Relaxed structures: CdZnSe2

In CdZnSe2, one Se atom in 18 (next to 3 Cd and 1 Zn) was replaced by Te or I. All runs used one cell of 36 atoms, in which the atoms and the lattice relaxed.

Te substituting for Se (next to 3 Cd and 1 Zn) in CdZnSe2 (P3m1), 1 in 18, relaxed in PBE (GPAW):
{"group": "R3m", "cell": {"a": 12.643, "c": 20.906}, "sites": [["Cd", "9b", 0.2173, 0.4345, 0.6162], ["Cd", "9b", 0.222, 0.4441, 0.2782], ["Cd", "9b", 0.2222, 0.4443, 0.9461], ["Se", "3a", 0, 0, 0.2303], ["Se", "3a", 0, 0, 0.5628], ["Se", "9b", 0.2215, 0.4429, 0.7433], ["Se", "9b", 0.2215, 0.443, 0.406], ["Se", "9b", 0.2222, 0.1111, 0.4076], ["Se", "18c", 0.0003, 0.3344, 0.8965], ["Te", "3a", 0, 0, 0.8974], ["Zn", "3a", 0, 0, 0.1113], ["Zn", "3a", 0, 0, 0.4439], ["Zn", "3a", 0, 0, 0.7717], ["Zn", "18c", 0.0002, 0.3345, 0.1111]]}

I substituting for Se (next to 3 Cd and 1 Zn) in CdZnSe2 (P3m1), 1 in 18, relaxed in PBE (GPAW):
{"group": "R3m", "cell": {"a": 12.694, "c": 21.036}, "sites": [["Cd", "9b", 0.2089, 0.4179, 0.9527], ["Cd", "9b", 0.2198, 0.1099, 0.6153], ["Cd", "9b", 0.2212, 0.4424, 0.6104], ["I", "3a", 0, 0, 0.2296], ["Se", "3a", 0, 0, 0.5634], ["Se", "3a", 0, 0, 0.8973], ["Se", "9b", 0.221, 0.442, 0.7387], ["Se", "9b", 0.2216, 0.1108, 0.7424], ["Se", "9b", 0.2217, 0.4435, 0.0771], ["Se", "18c", 0.003, 0.3348, 0.2296], ["Zn", "3a", 0, 0, 0.0918], ["Zn", "3a", 0, 0, 0.4447], ["Zn", "3a", 0, 0, 0.7782], ["Zn", "18c", 0.0005, 0.3325, 0.7771]]}
